Crystal record: IrPtNiSi3 (R3m)

This crystal was derived from CoPtNiSi3 (R3m; itself made from NiSi2 by substitution) by replacing Co by Ir.

Method
We optimised the atoms and lattice with plane-wave r2SCAN in our DFT code, keeping the symmetry. For comparison we relaxed it with the hybrid HSE06 (our DFT code) and PBEsol (our DFT code).

Computing times, on virtual CPUs of a shared AMD EPYC server
Method | k-points | One run
r2SCAN (our DFT code) | 11×11×11 | 2.1 min on 1 CPU
PBEsol (our DFT code) | 11×11×11 | 80 s on 1 CPU
r2SCAN+rVV10 (our DFT code) | 11×11×11 | 67 s on 1 CPU
HSE06 (our DFT code) | 9×9×9 | 2.3 min on 8 CPUs
RPA@r2SCAN (VASP) | n/a | not given
One run is the wall time to compute the 6-atom cell from scratch, at fixed geometry with those k-points, plus any analysis of its bands, orbitals and charges, which differs between methods. The RPA's time for a cell covers about twenty starts of its program, on the primitive cell and several k-meshes, which count as one run.

The properties listed below are for a state with no moment on Ni. HSE06 tends to make a metal's bands too wide and its moments too large, so a GGA is often nearer to measurement. The density of states is a broadened average over interpolated bands, and can be 20% or more from the value at the Fermi level itself.

Structure
{"space_group": "R3m (No. 160, hexagonal axes)", "abc_angstrom": [3.661, 3.661, 23.059], "angles": [90, 90, 120], "sites": [["Si", "3a", 0, 0, 0.6139], ["Si", "3a", 0, 0, 0.1111], ["Si", "3a", 0, 0, 0.3814], ["Ir", "3a", 0, 0, 0.4844], ["Ni", "3a", 0, 0, 0.01], ["Pt", "3a", 0, 0, 0.8993]]}

Stability
At 0 K, r2SCAN finds no imaginary vibration at the zone centre, though the machine-learned potential PET-OMat-S finds it unstable, with imaginary vibration in a supercell of 24 atoms (down to 58i cm⁻¹). The RPA's numerical error is about 5 meV per atom in a crystal with a clear gap and 15 in one without, or at times three times that, so it doesn't resolve smaller differences. Its formation energies count from magnetic elements whose own energies can be 0.1 to 0.2 eV per atom off. In RPA@r2SCAN (VASP), at the r2SCAN geometry, this crystal's formation energy from the elements is −0.313 eV/atom.

Properties
Property | r2SCAN | HSE06 | PBEsol
Formation energy (eV/atom) | −0.426 | −0.472 | −0.447
Volume per atom (Å³) | 14.87 | 14.78 | 14.69
Bulk modulus (GPa) | n/a | 153 | 158
Density of states at E_F (states/eV per atom) | 0.46 | 0.35 | 0.52
Shear modulus (GPa) | n/a | 32 | 29
Debye temperature from elasticity (K) | n/a | 248 | 235

It has no band gap in r2SCAN. It has none in HSE06 either.